Relaxed structures: BiTaO4

In BiTaO4, one Ta atom in 4 (site 1 of 2) was replaced by Ge, Nb or Ru. All runs used one cell of 24 atoms, in which the atoms and the lattice relaxed.

Ge substituting for Ta (site 1 of 2) in BiTaO4 (P-1), 1 in 4, spin-polarized, relaxed in HSE06:
24
Lattice="5.4549 0.0421 0.0019 -0.3827 7.5959 0.0247 -0.0153 -1.6359 7.5177" pbc="T T T"
O 1.563 5.107 0.462
Bi 3.723 6.522 0.939
O 5.166 0.962 1.072
O 2.649 0.571 1.34
Ta 3.807 2.401 1.506
O 4.989 3.831 1.667
O 2.117 3.085 2.137
Ge 1.099 4.625 2.326
O 0.017 6.201 2.459
O 2.619 5.669 2.834
Bi 1.1 0.637 2.876
O 4.241 1.784 3.386
O 0.603 4.271 4.13
Bi 4.037 5.307 4.557
O 2.446 0.271 4.798
O 5.092 -0.312 5.032
Ta 3.943 1.37 5.22
O 2.956 3.074 5.387
O 0.221 2.095 5.892
Ta 1.242 3.677 6.139
O 2.405 5.444 6.156
O -0.199 4.977 6.467
Bi 1.426 -0.49 6.622
O 3.418 0.948 7.13

Ge substituting for Ta (site 1 of 2) in BiTaO4 (P-1), 1 in 4, spin-polarized, relaxed in PBEsol:
24
Lattice="5.4536 0.0341 0.0084 -0.3936 7.5781 0.0599 -0.0043 -1.5966 7.4798" pbc="T T T"
O 1.593 5.089 0.486
Bi 3.672 6.465 0.941
O 5.173 0.994 1.027
O 2.649 0.567 1.339
Ta 3.802 2.39 1.513
O 4.954 3.86 1.656
O 2.08 3.022 2.159
Ge 1.094 4.612 2.331
O -0.036 6.179 2.526
O 2.587 5.659 2.841
Bi 1.084 0.663 2.903
O 4.297 1.811 3.376
O 0.632 4.213 4.148
Bi 4.035 5.303 4.544
O 2.455 0.304 4.749
O 5.109 -0.265 5.037
Ta 3.958 1.386 5.224
O 2.998 3.128 5.349
O 0.244 2.089 5.924
Ta 1.258 3.699 6.09
O 2.421 5.463 6.185
O -0.167 4.999 6.484
Bi 1.398 -0.457 6.644
O 3.382 1.013 7.102

Ge substituting for Ta (site 1 of 2) in BiTaO4 (P-1), 1 in 4, spin-polarized, relaxed in r2SCAN:
24
Lattice="5.4708 0.0372 0.0047 -0.3906 7.5894 0.0171 -0.01 -1.6417 7.5126" pbc="T T T"
O 1.565 5.103 0.458
Bi 3.715 6.495 0.913
O 5.18 0.962 1.051
O 2.65 0.56 1.333
Ta 3.82 2.392 1.505
O 5.002 3.829 1.663
O 2.12 3.071 2.131
Ge 1.104 4.62 2.315
O -0.002 6.186 2.475
O 2.606 5.672 2.821
Bi 1.103 0.638 2.895
O 4.26 1.779 3.381
O 0.632 4.235 4.123
Bi 4.046 5.284 4.534
O 2.451 0.259 4.783
O 5.108 -0.313 5.037
Ta 3.954 1.35 5.22
O 2.978 3.075 5.375
O 0.226 2.08 5.893
Ta 1.249 3.666 6.112
O 2.423 5.439 6.163
O -0.182 4.978 6.46
Bi 1.414 -0.497 6.649
O 3.422 0.955 7.124

Nb substituting for Ta (site 1 of 2) in BiTaO4 (P-1), 1 in 4, relaxed in HSE06:
24
Lattice="5.57 -0.0008 -0.0096 -0.4515 7.6757 0.0018 -0.0184 -1.6758 7.6801" pbc="T T T"
O 1.583 5.166 0.394
Bi 3.677 6.545 0.979
O 5.261 0.925 1.139
O 2.694 0.508 1.377
Ta 3.88 2.313 1.444
O 4.994 3.805 1.674
O 2.159 3.017 2.061
Nb 1.123 4.633 2.422
O -0.075 6.302 2.502
O 2.622 5.772 2.765
Bi 1.11 0.616 2.897
O 4.251 1.77 3.461
O 0.843 4.224 4.198
Bi 3.997 5.383 4.778
O 2.46 0.223 4.905
O 5.164 -0.298 5.178
Ta 3.982 1.358 5.274
O 2.937 2.985 5.599
O 0.098 2.205 5.989
Ta 1.232 3.686 6.25
O 2.406 5.487 6.285
O -0.159 5.075 6.522
Bi 1.442 -0.543 6.703
O 3.522 0.833 7.271

Nb substituting for Ta (site 1 of 2) in BiTaO4 (P-1), 1 in 4, relaxed in PBEsol:
24
Lattice="5.5453 0.0061 0.0037 -0.44 7.6591 0.0229 -0.0021 -1.6504 7.5886" pbc="T T T"
O 1.64 5.116 0.428
Bi 3.688 6.543 0.928
O 5.248 0.964 1.057
O 2.675 0.528 1.35
Ta 3.863 2.322 1.461
O 4.946 3.857 1.638
O 2.127 2.977 2.115
Nb 1.118 4.644 2.389
O -0.086 6.295 2.502
O 2.615 5.762 2.802
Bi 1.094 0.649 2.934
O 4.316 1.794 3.41
O 0.78 4.216 4.198
Bi 4.018 5.367 4.684
O 2.475 0.249 4.81
O 5.18 -0.274 5.121
Ta 3.987 1.364 5.249
O 2.972 3.036 5.487
O 0.146 2.171 5.967
Ta 1.252 3.692 6.174
O 2.429 5.482 6.254
O -0.144 5.053 6.548
Bi 1.431 -0.528 6.695
O 3.47 0.898 7.182

Nb substituting for Ta (site 1 of 2) in BiTaO4 (P-1), 1 in 4, relaxed in r2SCAN:
24
Lattice="5.576 0.0005 -0.0065 -0.4502 7.6686 -0.0132 -0.0145 -1.6891 7.6581" pbc="T T T"
O 1.604 5.149 0.393
Bi 3.699 6.538 0.937
O 5.27 0.933 1.101
O 2.692 0.505 1.362
Ta 3.886 2.312 1.437
O 4.986 3.821 1.655
O 2.155 2.998 2.061
Nb 1.127 4.637 2.4
O -0.074 6.303 2.491
O 2.635 5.771 2.771
Bi 1.118 0.632 2.919
O 4.272 1.767 3.437
O 0.832 4.207 4.194
Bi 4.002 5.35 4.724
O 2.464 0.207 4.867
O 5.174 -0.315 5.155
Ta 3.988 1.336 5.259
O 2.95 2.977 5.564
O 0.11 2.172 5.974
Ta 1.236 3.667 6.219
O 2.418 5.469 6.265
O -0.157 5.049 6.528
Bi 1.43 -0.557 6.71
O 3.516 0.831 7.237

Ru substituting for Ta (site 1 of 2) in BiTaO4 (P-1), 1 in 4, spin-polarized, relaxed in HSE06:
24
Lattice="5.5665 0.0003 0.0091 -0.4495 7.6552 -0.0246 0.007 -1.6955 7.5436" pbc="T T T"
O 1.537 5.147 0.389
Bi 3.663 6.586 0.822
O 5.235 0.883 1.1
O 2.661 0.525 1.35
Ta 3.885 2.335 1.508
O 5.064 3.745 1.694
O 2.192 3.074 2.072
Ru 1.147 4.691 2.296
O -0.041 6.246 2.467
O 2.615 5.735 2.714
Bi 1.098 0.608 2.906
O 4.261 1.723 3.404
O 0.807 4.267 4.098
Bi 4.085 5.319 4.581
O 2.464 0.18 4.803
O 5.181 -0.331 5.062
Ta 3.986 1.289 5.241
O 2.951 2.953 5.475
O 0.123 2.173 5.85
Ta 1.247 3.662 6.07
O 2.468 5.438 6.215
O -0.148 5.045 6.413
Bi 1.473 -0.584 6.654
O 3.535 0.81 7.152

Ru substituting for Ta (site 1 of 2) in BiTaO4 (P-1), 1 in 4, spin-polarized, relaxed in PBEsol:
24
Lattice="5.5416 0.0088 0.0137 -0.4359 7.6257 -0.0016 0.0107 -1.6662 7.5089" pbc="T T T"
O 1.58 5.103 0.415
Bi 3.674 6.544 0.817
O 5.228 0.925 1.039
O 2.659 0.543 1.349
Ta 3.857 2.332 1.507
O 5.02 3.781 1.672
O 2.147 3.024 2.12
Ru 1.128 4.676 2.283
O -0.058 6.232 2.475
O 2.615 5.711 2.751
Bi 1.088 0.651 2.938
O 4.319 1.753 3.387
O 0.759 4.241 4.124
Bi 4.074 5.29 4.543
O 2.476 0.214 4.755
O 5.188 -0.308 5.054
Ta 3.991 1.308 5.235
O 2.991 3.011 5.414
O 0.174 2.129 5.875
Ta 1.26 3.671 6.036
O 2.466 5.436 6.217
O -0.147 5.015 6.462
Bi 1.431 -0.548 6.662
O 3.475 0.887 7.123

Ru substituting for Ta (site 1 of 2) in BiTaO4 (P-1), 1 in 4, spin-polarized, relaxed in r2SCAN:
24
Lattice="5.5736 0.0025 0.0079 -0.447 7.6449 -0.0345 0.0047 -1.7031 7.5437" pbc="T T T"
O 1.56 5.132 0.384
Bi 3.683 6.562 0.796
O 5.246 0.896 1.069
O 2.664 0.524 1.343
Ta 3.889 2.329 1.497
O 5.058 3.761 1.675
O 2.183 3.048 2.08
Ru 1.146 4.686 2.282
O -0.047 6.247 2.462
O 2.63 5.737 2.723
Bi 1.108 0.628 2.927
O 4.283 1.726 3.395
O 0.797 4.247 4.11
Bi 4.078 5.287 4.55
O 2.469 0.172 4.785
O 5.188 -0.344 5.063
Ta 3.992 1.275 5.236
O 2.967 2.954 5.458
O 0.136 2.139 5.857
Ta 1.248 3.648 6.051
O 2.473 5.426 6.209
O -0.149 5.02 6.435
Bi 1.448 -0.588 6.673
O 3.524 0.821 7.145
